Crystal record: In3S4 (C2/m)

In3S4 was modelled from In3S4 (Fd-3m) by relaxing it anew from a structure of space group C2/m.

Method
Structure relaxed by r2SCAN in our DFT code. Relaxed separately: the hybrid HSE06 (our DFT code), PBEsol (our DFT code) and the machine-learned potential PET-OMat-S.

Computing times, on virtual CPUs of a shared AMD EPYC server
Method | k-points | One run
r2SCAN (our DFT code) | 10×6×10 | 1.7 min on 1 CPU
r2SCAN (VASP) | 10×6×10 | not given
PBEsol (our DFT code) | 10×6×10 | 61 s on 1 CPU
revTPSS (VASP) | 10×6×10 | not given
OFR2 (VASP) | 10×6×10 | not given
HSE12s (our DFT code) | 10×6×10 | 58 s on 12 CPUs
HSE06 (our DFT code) | 10×6×10 | 47 s on 12 CPUs
PET-OMat-S | n/a | under 1 s on 1 CPU
One run is the wall time to compute the 7-atom cell from scratch, at fixed geometry with those k-points, plus any analysis of its bands, orbitals and charges, which differs between methods.

The formation energy's elemental references include the S8 molecule. HSE06 tends to make a metal's bands too wide and its moments too large, so a GGA is often nearer to measurement. The density of states is a broadened average over interpolated bands, and can be 20% or more from the value at the Fermi level itself.

Structure
data_In3S4
_symmetry_space_group_name_H-M 'C2/m'
_symmetry_Int_Tables_number 12
_cell_length_a 14.045
_cell_length_b 3.832
_cell_length_c 6.55
_cell_angle_alpha 90
_cell_angle_beta 113.18
_cell_angle_gamma 90
loop_
_atom_site_label
_atom_site_fract_x
_atom_site_fract_y
_atom_site_fract_z
S1 0.1295 0 0.4579
S2 0.6404 0 0.0005
In1 0 0 0
In2 0.2732 0 0.2867

Properties
Property | r2SCAN | HSE06 | PBEsol | PET-OMat-S
Formation energy (eV/atom) | −0.691 | −0.571 | −0.540 | −0.494
Volume per atom (Å³) | 23.15 | 23.14 | 22.68 | 23.90
Bulk modulus (GPa) | n/a | n/a | 54 | 42
Density of states at E_F (states/eV per atom) | 0.16 | 0.13 | 0.18 | n/a
Shear modulus (GPa) | n/a | n/a | 24 | 22
Debye temperature from elasticity (K) | n/a | n/a | 259 | 247
Highest phonon at Γ (cm⁻¹) | n/a | 293 | 282 | 266

It has no band gap in r2SCAN, and the states at the Fermi level are mainly In s and S p. It has none in HSE12s or HSE06 either.

Stability
At 0 K, PBEsol finds no imaginary vibration at the zone centre. In r2SCAN another structure, of space group Fd-3m, lies 6 meV/atom lower.